RbNaRhCl6 (P312)

RbNaRhCl6 was derived from RbNaIrF6 (P312) by replacing Ir by Rh, then replacing F by Cl.

Method
Our DFT code relaxed the cell in r2SCAN, with our DFT code's soft PAW datasets, plane waves to 500 eV, Gaussian smearing of 0.1 eV. A copy was also relaxed with PBEsol (our DFT code).

Computing times, on virtual CPUs of a shared AMD EPYC server
Method | k-points | One run
r2SCAN (our DFT code) | 5×5×4 | 1.7 min on 1 CPU
PBEsol (our DFT code) | 5×5×4 | 54 s on 1 CPU
MS2 (VASP) | 5×5×4 | not given
HSE06 (our DFT code) | 5×5×4 | 80 s on 6 CPUs
HSEsol (our DFT code) | 5×5×4 | 85 s on 6 CPUs
PBEsol+DMFT (w2dynamics) | 6×6×6 | not given
One run is the wall time to compute the 9-atom cell from scratch, at fixed geometry with those k-points, plus any analysis of its bands, orbitals and charges, which differs between methods. DMFT's k-points and times are for primitive cells, which can have fewer atoms, and one run covers its bands and all the iterations of its loop.

A machine-learned potential finds that this structure, once disturbed, distorts and gains at least 9 meV per atom. r2SCAN tends to overstate a metal's moments. r2SCAN often misses the gap of magnetic compounds like this one. The density of states is a broadened average over interpolated bands, and can be 20% or more from the value at the Fermi level itself. Bulk RbNaRhCl6 was computed with parallel spins. At its relaxed geometry under PBEsol, the lower of two antiparallel starts ends within 15 meV per magnetic atom, so the true order is left open.

Structure
The crystal is trigonal (P312). Its primitive cell in JSON:
{"lattice_angstrom": [[6.7656, 0.0, 0.0], [-3.3828, 5.8592, 0.0], [0.0, 0.0, 6.9873]], "species": ["Cl", "Cl", "Cl", "Cl", "Cl", "Cl", "Na", "Rb", "Rh"], "fractional": [[0.3888, 0.049, 0.6923], [0.951, 0.3398, 0.6923], [0.6602, 0.6112, 0.6923], [0.951, 0.6112, 0.3077], [0.6602, 0.049, 0.3077], [0.3888, 0.3398, 0.3077], [0.3333, 0.6667, 0.5], [0.0, 0.0, 0.0], [0.6667, 0.3333, 0.5]]}

Properties
Property | r2SCAN | PBEsol
Formation energy (eV/atom) | −1.329 | −1.159
Spin moment per atom (μB) | 0.11 | 0.11
Volume per atom (Å³) | 30.78 | 30.07
Density of states at E_F (states/eV per atom) | 0.46 | 0.83

It has no band gap in r2SCAN, and the states at the Fermi level are mainly Rh d and Cl p. Local-orbital PBEsol in the program SIESTA has no result, as it relaxes the crystal to another structure. Dynamical mean-field theory (PBEsol+DMFT in w2dynamics; U = 4.5 eV and J = 0.67 eV on Rh d; a static U of 4 eV on Cl p) describes the paramagnet at 600 K. Such results depend on U and J, and some true Mott insulators stay metals. The paramagnet is a bad metal, in which d electrons of Rh scatter too strongly to form quasiparticles, so it has no mass enhancement. It has unscreened d moments of up to 0.8 μB.

Stability
At 0 K, r2SCAN finds almost no stiffness against one strain, though the hybrid HSE06 in our DFT code finds no imaginary vibration at the zone centre.